Relaxed structures: CdSe

In CdSe, every Cd atom was replaced by Mg, Zn or Hg. Each began in the structure of CdSe, and the atoms and the lattice relaxed within its symmetry.

ZnSe (P63mc), relaxed in PBE+D3(BJ) (CP2K):
{"group": "P6_3mc", "cell": {"a": 4.004, "c": 6.587}, "sites": [["Se", "2b", "1/3", "2/3", 0.3747], ["Zn", "2b", "1/3", "2/3", 0.0011]]}

HgSe (P63mc), relaxed in LAK (VASP):
{"group": "P6_3mc", "cell": {"a": 4.463, "c": 7.317}, "sites": [["Hg", "2b", "1/3", "2/3", 0.0004], ["Se", "2b", "1/3", "2/3", 0.3754]]}

HgSe (P63mc), relaxed in PBE+D3(BJ) (CP2K):
{"group": "P6_3mc", "cell": {"a": 4.382, "c": 7.182}, "sites": [["Hg", "2b", "1/3", "2/3", 0.0005], ["Se", "2b", "1/3", "2/3", 0.3753]]}

HgSe (P63mc), held on the lattice of CdSe, relaxed in LAK (VASP):
{"group": "P6_3mc", "cell": {"a": 4.412, "c": 7.219}, "sites": [["Hg", "2b", "1/3", "2/3", 0.0002], ["Se", "2b", "1/3", "2/3", 0.3757]]}

HgSe (P63mc), held on the lattice of CdSe, relaxed in PBE+D3(BJ) (CP2K):
{"group": "P6_3mc", "cell": {"a": 4.336, "c": 7.091}, "sites": [["Hg", "2b", "1/3", "2/3", 0.0004], ["Se", "2b", "1/3", "2/3", 0.3755]]}
